Tetragonal RuCoIr2Si8 from first principles

This crystal was derived from RuCoNi2Si8 (P4mm; itself made from CoSi2 by substitution) by replacing Ni by Ir.

PBEsol: plane-wave DFT (VASP), gave the structure
MACE-MPA-0: machine-learned potential, relaxed for itself

Computing times, on virtual CPUs of a shared server
Method | k-points | One run
PBEsol (VASP) | 8×8×3 | 3.2 min on 1 CPU
MACE-MPA-0 | n/a | under 1 s on 1 CPU
One run is the wall time to compute the 12-atom cell from scratch, at fixed geometry with those k-points, plus any analysis of its bands, orbitals and charges, which differs between methods.

A machine-learned potential finds that this structure, once disturbed, distorts and gains at least 34 meV per atom. The density of states is a broadened average over interpolated bands, and can be 20% or more from the value at the Fermi level itself. The properties listed below are for a state with no moment on Co.

The crystal is tetragonal (P4mm). Its primitive cell in JSON:
{"lattice_angstrom": [[0.0, 0.0, 3.8442], [-3.8442, 0.0, 0.0], [0.0, -11.7232, 0.0]], "species": ["Si", "Si", "Si", "Si", "Si", "Si", "Si", "Si", "Co", "Ir", "Ir", "Ru"], "fractional": [[0.5, 0.0, 0.3694], [0.5, 0.0, 0.1105], [0.0, 0.5, 0.6293], [0.0, 0.5, 0.3694], [0.5, 0.0, 0.8903], [0.5, 0.0, 0.6293], [0.0, 0.5, 0.1105], [0.0, 0.5, 0.8903], [0.0, 0.0, 0.0002], [0.0, 0.0, 0.5001], [0.5, 0.5, 0.7601], [0.5, 0.5, 0.2405]]}

At 0 K, MACE-MPA-0 finds it unstable, with imaginary vibration in a supercell of 48 atoms (down to 67i cm⁻¹).

Formation energy (eV/atom): PBEsol gives −0.495, MACE-MPA-0 gives −0.437
Volume per atom (Å³): PBEsol gives 14.44, MACE-MPA-0 gives 14.85
Bulk modulus (GPa): MACE-MPA-0 gives 166
Density of states within 0.4 eV of E_F (states/eV per atom): PBEsol gives 0.41

It has no band gap in PBEsol.